Relaxed structures: WTiO4

Biaxial strain was applied to WTiO4 in the (010) plane. Positive strain is tensile. Indices refer to the conventional cell of the ordered crystal (Cmmm). On the tetragonal axes of the simpler crystal in which Ti and W aren't told apart, (010) is of the type {110}. The atoms and the rest of the lattice relaxed, so that the only stress is the imposed one.

WTiO4 (Cmmm), unstable to distortion according to a learned potential, relaxed in r2SCAN:
{"group": "Cmmm", "cell": {"a": 6.62, "b": 6.854, "c": 2.855}, "sites": [["O", "4h", 0.2051, 0.5, 0.5], ["O", "4i", 0, 0.2085, 0], ["Ti", "2b", 0, 0.5, 0], ["W", "2d", 0, 0, 0.5]]}

WTiO4 (Cmmm), +1% biaxial strain in the (010) plane, relaxed in r2SCAN:
{"group": "Cmmm", "cell": {"a": 6.687, "b": 6.824, "c": 2.883}, "sites": [["O", "4h", 0.2055, 0.5, 0.5], ["O", "4i", 0, 0.2075, 0], ["Ti", "2b", 0, 0.5, 0], ["W", "2d", 0, 0, 0.5]]}

WTiO4 (Cmmm), +2% biaxial strain in the (010) plane, relaxed in r2SCAN:
{"group": "Cmmm", "cell": {"a": 6.753, "b": 6.793, "c": 2.911}, "sites": [["O", "4h", 0.2058, 0.5, 0.5], ["O", "4i", 0, 0.2064, 0], ["Ti", "2b", 0, 0.5, 0], ["W", "2d", 0, 0, 0.5]]}

WTiO4 (Cmmm), +3% biaxial strain in the (010) plane, relaxed in r2SCAN:
{"group": "Cmmm", "cell": {"a": 6.761, "b": 6.82, "c": 2.94}, "sites": [["O", "4g", 0.2053, 0, 0], ["O", "4j", 0, 0.2938, 0.5], ["Ti", "2b", 0, 0.5, 0], ["W", "2d", 0, 0, 0.5]]}

WTiO4 (Cmmm), +3% biaxial strain in the (010) plane, other dimensions held, relaxed in r2SCAN:
{"group": "Cmmm", "cell": {"a": 6.82, "b": 6.854, "c": 2.94}, "sites": [["O", "4h", 0.2059, 0.5, 0.5], ["O", "4i", 0, 0.2045, 0], ["Ti", "2b", 0, 0.5, 0], ["W", "2d", 0, 0, 0.5]]}
